Relaxed structures: Zr2FeAl3

In Zr2FeAl3, a fraction x of the Zr atoms was replaced by Ti. Every composition used one cell of 12 atoms with 4 of these sites, and the atoms and the lattice relaxed.

Zr2FeAl3 (R-3m), spin-polarized, relaxed in PBEsol:
{"group": "R-3m", "cell": {"a": 5.234, "c": 12.447}, "sites": [["Al", "9d", 0, 0.5, 0.5], ["Fe", "3a", 0, 0, 0], ["Zr", "6c", 0, 0, 0.3723]]}

Zr2FeAl3 (R-3m), spin-polarized, relaxed in HSE06 (doubtful):
{"group": "R-3m", "cell": {"a": 5.302, "c": 12.774}, "sites": [["Al", "9d", 0, 0.5, 0.5], ["Fe", "3a", 0, 0, 0], ["Zr", "6c", 0, 0, 0.3726]]}

Zr3TiFe2Al6 (R3m), spin-polarized, relaxed in r2SCAN (doubtful):
{"group": "R3m", "cell": {"a": 5.236, "c": 25.093}, "sites": [["Al", "9b", 0.0001, 0.5, 0.2499], ["Al", "9b", 0.0005, 0.5003, 0.7504], ["Fe", "3a", 0, 0, 0.5002], ["Fe", "3a", 0, 0, 0], ["Ti", "3a", 0, 0, 0.1863], ["Zr", "3a", 0, 0, 0.3113], ["Zr", "3a", 0, 0, 0.6867], ["Zr", "3a", 0, 0, 0.8145]]}

ZrTiFeAl3 (R3m), spin-polarized, relaxed in PBEsol:
{"group": "R3m", "cell": {"a": 5.15, "c": 12.169}, "sites": [["Al", "9b", 0.1671, 0.3343, 0.8336], ["Fe", "3a", 0, 0, 0.0001], ["Ti", "3a", 0, 0, 0.3719], ["Zr", "3a", 0, 0, 0.6271]]}

Ti2FeAl3 (R-3m), spin-polarized, relaxed in PBEsol:
{"group": "R-3m", "cell": {"a": 5.052, "c": 11.901}, "sites": [["Al", "9d", 0, 0.5, 0.5], ["Fe", "3a", 0, 0, 0], ["Ti", "6c", 0, 0, 0.3724]]}

Ti2FeAl3 (R-3m), spin-polarized, relaxed in r2SCAN:
{"group": "R-3m", "cell": {"a": 5.083, "c": 12.119}, "sites": [["Al", "9d", 0, 0.5, 0.5], ["Fe", "3a", 0, 0, 0], ["Ti", "6c", 0, 0, 0.3734]]}
